Relaxed structures: CoSi2

One point defect at a time was put into CoSi2: Si vacancy; Co-on-Si antisite. The perfect cell has 48 atoms. Its lattice was held, and the atoms relaxed.

A neutral Si vacancy in CoSi2 (Fm-3m), 48-atom cell, relaxed in PBE:
{"group": "I-43m", "cell": {"a": 10.72}, "sites": [["Co", "8c", 0.1184, 0.1184, 0.8816], ["Co", "24g", 0.1234, 0.3726, 0.6274], ["Si", "6b", 0, 0, 0.5], ["Si", "8c", 0.2449, 0.2449, 0.7551], ["Si", "12d", 0, 0.25, 0.5], ["Si", "12e", 0, 0, 0.2541], ["Si", "24g", 0.0017, 0.248, 0.248]]}

A neutral Si vacancy in CoSi2 (Fm-3m), 48-atom cell, relaxed in r2SCAN:
{"group": "I-43m", "cell": {"a": 10.63}, "sites": [["Co", "8c", 0.1182, 0.1182, 0.8818], ["Co", "24g", 0.1233, 0.3727, 0.6273], ["Si", "6b", 0, 0, 0.5], ["Si", "8c", 0.2448, 0.2448, 0.7552], ["Si", "12d", 0, 0.25, 0.5], ["Si", "12e", 0, 0, 0.2542], ["Si", "24g", 0.0018, 0.2481, 0.2481]]}

A neutral Co-on-Si antisite in CoSi2 (Fm-3m), 48-atom cell, spin-polarized, relaxed in PBE:
{"group": "I-43m", "cell": {"a": 10.72}, "sites": [["Co", "2a", 0, 0, 0], ["Co", "8c", 0.1248, 0.1248, 0.8752], ["Co", "24g", 0.1245, 0.1245, 0.3741], ["Si", "6b", 0, 0, 0.5], ["Si", "8c", 0.2494, 0.2494, 0.7506], ["Si", "12d", 0, 0.25, 0.5], ["Si", "12e", 0, 0, 0.2487], ["Si", "24g", 0.0005, 0.2512, 0.7488]]}

A neutral Co-on-Si antisite in CoSi2 (Fm-3m), 48-atom cell, spin-polarized, relaxed in r2SCAN (doubtful):
{"group": "I-43m", "cell": {"a": 10.63}, "sites": [["Co", "2a", 0, 0, 0], ["Co", "8c", 0.1239, 0.1239, 0.8761], ["Co", "24g", 0.125, 0.3748, 0.6252], ["Si", "6b", 0, 0, 0.5], ["Si", "8c", 0.2488, 0.2488, 0.7512], ["Si", "12d", 0, 0.25, 0.5], ["Si", "12e", 0, 0, 0.2511], ["Si", "24g", 0.0002, 0.2505, 0.2505]]}
